LiYAuIn (F-43m)

This crystal was built from LiYAuAl (F-43m) by replacing Al by In.

We optimised the atoms and lattice with plane-wave r2SCAN in VASP, keeping the symmetry. We then ran MS2 (GPAW) on the result. For comparison we relaxed it with PBEsol (Quantum ESPRESSO) and the machine-learned potential MACE-MPA-0.

Computing times, on virtual CPUs of a shared Intel Xeon server
Method | k-points | One run
r2SCAN (VASP) | 8×8×8 | not given
PBEsol (Quantum ESPRESSO) | 8×8×8 | 2 min on 1 CPU
MS2 (GPAW) | 8×8×8 | not given
MS-B86bl (VASP) | 8×8×8 | not given
HSE06 (VASP) | 4×4×4 | not given
M06-SX (VASP) | 4×4×4 | not given
MACE-MPA-0 | n/a | under 1 s on 1 CPU
One run is the wall time to compute the 4-atom cell from scratch, at fixed geometry with those k-points, plus any analysis of its bands, orbitals and charges, which differs between methods.

data_LiYAuIn
_symmetry_space_group_name_H-M 'F-43m'
_symmetry_Int_Tables_number 216
_cell_length_a 6.823
_cell_length_b 6.823
_cell_length_c 6.823
_cell_angle_alpha 90
_cell_angle_beta 90
_cell_angle_gamma 90
loop_
_atom_site_label
_atom_site_fract_x
_atom_site_fract_y
_atom_site_fract_z
Li1 0 0 0
In1 0.25 0.25 0.75
Y1 0.25 0.25 0.25
Au1 0 0 0.5

At 0 K, PBEsol finds no imaginary vibration at the zone centre.

Property | r2SCAN | PBEsol | MACE-MPA-0 | MS2
Band gap (eV) | 0.17 | 0.11 | n/a | 0.04
Formation energy (eV/atom) | −0.745 | −0.688 | −0.632 | n/a
Volume per atom (Å³) | 19.85 | 19.31 | 20.32 | n/a
Bulk modulus (GPa) | n/a | 84 | 81 | n/a
Shear modulus (GPa) | n/a | 47 | 40 | n/a
Debye temperature from elasticity (K) | n/a | 287 | 268 | n/a
Highest TO phonon at Γ (cm⁻¹) | n/a | 319 | 312 | n/a